Computed properties of Ba3Ga2GeSi (C2/c)

This crystal was derived from Ba3Al2GeSi (Imm2) by rearranging the Si and Ge atoms into a pattern of space group C2/c, then replacing Al by Ga.

How was it computed?
We optimised the atoms and lattice with plane-wave r2SCAN in VASP, keeping the symmetry. We then ran BEEF-vdW (VASP) on the result. For comparison we relaxed it with PBEsol (GPAW) and the machine-learned potential MACE-MPA-0.

Computing times, on virtual CPUs of a shared Intel Xeon server
Method | k-points | One run
r2SCAN (VASP) | 5×5×5 | not given
r2SCAN (GPAW) | 5×5×5 | 4.2 min on 8 CPUs
PBEsol (GPAW) | 5×5×5 | 3.3 min on 4 CPUs
BEEF-vdW (VASP) | 5×5×5 | not given
MACE-MPA-0 | n/a | under 1 s on 1 CPU
One run is the wall time to compute the 14-atom cell from scratch, at fixed geometry with those k-points, plus any analysis of its bands, orbitals and charges, which differs between methods.

BEEF-vdW is a GGA with nonlocal correlation for dispersion forces, fitted with surface chemistry in mind. The density of states is a broadened average over interpolated bands, and can be 20% or more from the value at the Fermi level itself.

Where are the atoms?
The crystal is monoclinic (C2/c). Its primitive cell in POSCAR format:
Ba3Ga2GeSi
1.0
4.2934 5.0821 0
4.2935 -5.0822 0
-2.1467 -2.541 -9.9037
Ga Si Ge Ba
4 2 2 6
Direct
0.132 0.7524 0.7579
0.6258 0.2476 0.7579
0.0006 0.7476 0.5075
0.5068 0.2524 0.5075
0.4476 0 0.8952
0.6851 0.5 0.3701
0.95 0.5 0.9001
0.1826 0 0.3653
0.9986 0 0.9973
0.4993 0.5 0.9986
0.1341 0.5 0.2681
0.6334 0 0.2668
0.5663 0.75 0.6327
0.0663 0.25 0.6327

What does the calculation predict?
Property | Method and value
Formation energy (eV/atom) | r2SCAN gives −0.620, PBEsol gives −0.531, MACE-MPA-0 gives −0.510
Volume per atom (Å³) | r2SCAN gives 30.87, PBEsol gives 30.00, MACE-MPA-0 gives 30.90
Density of states within 0.4 eV of E_F (states/eV per atom) | r2SCAN gives 0.39, PBEsol gives 0.49, BEEF-vdW gives 0.46

It has no band gap in r2SCAN, and the states at the Fermi level are mainly Ga p and Ba d.